Relaxed structures: CeIrGe3

In CeIrGe3, every Ge atom was replaced by Ga, Sn or Pb. Each began in the structure of CeIrGe3, and the atoms and the lattice relaxed within its symmetry.

CeIrGe3 (I4mm), spin-polarized, relaxed in PBEsol:
{"group": "I4mm", "cell": {"a": 4.371, "c": 9.962}, "sites": [["Ce", "2a", 0, 0, 0.999], ["Ge", "2a", 0, 0, 0.4228], ["Ge", "4b", 0, 0.5, 0.2665], ["Ir", "2a", 0, 0, 0.6613]]}

CeIrGe3 (I4mm), spin-polarized, relaxed in HSE06:
{"group": "I4mm", "cell": {"a": 4.408, "c": 10.067}, "sites": [["Ce", "2a", 0, 0, 0.9996], ["Ge", "2a", 0, 0, 0.4239], ["Ge", "4b", 0, 0.5, 0.2657], ["Ir", "2a", 0, 0, 0.6612]]}

CeIrGa3 (I4mm), relaxed in HSE06:
{"group": "I4mm", "cell": {"a": 4.226, "c": 10.562}, "sites": [["Ce", "2a", 0, 0, 0.0059], ["Ga", "2a", 0, 0, 0.4239], ["Ga", "4b", 0, 0.5, 0.2684], ["Ir", "2a", 0, 0, 0.6495]]}

CeIrSn3 (I4mm), held on the lattice of CeIrGe3, spin-polarized, relaxed in PBEsol:
{"group": "I4mm", "cell": {"a": 4.371, "c": 9.962}, "sites": [["Ce", "2a", 0, 0, 0.0067], ["Ir", "2a", 0, 0, 0.6576], ["Sn", "2a", 0, 0, 0.4229], ["Sn", "4b", 0, 0.5, 0.2644]]}

CeIrSn3 (I4mm), held on the lattice of CeIrGe3, spin-polarized, relaxed in HSE06:
{"group": "I4mm", "cell": {"a": 4.408, "c": 10.069}, "sites": [["Ce", "2a", 0, 0, 0.0067], ["Ir", "2a", 0, 0, 0.6579], ["Sn", "2a", 0, 0, 0.4241], ["Sn", "4b", 0, 0.5, 0.2637]]}
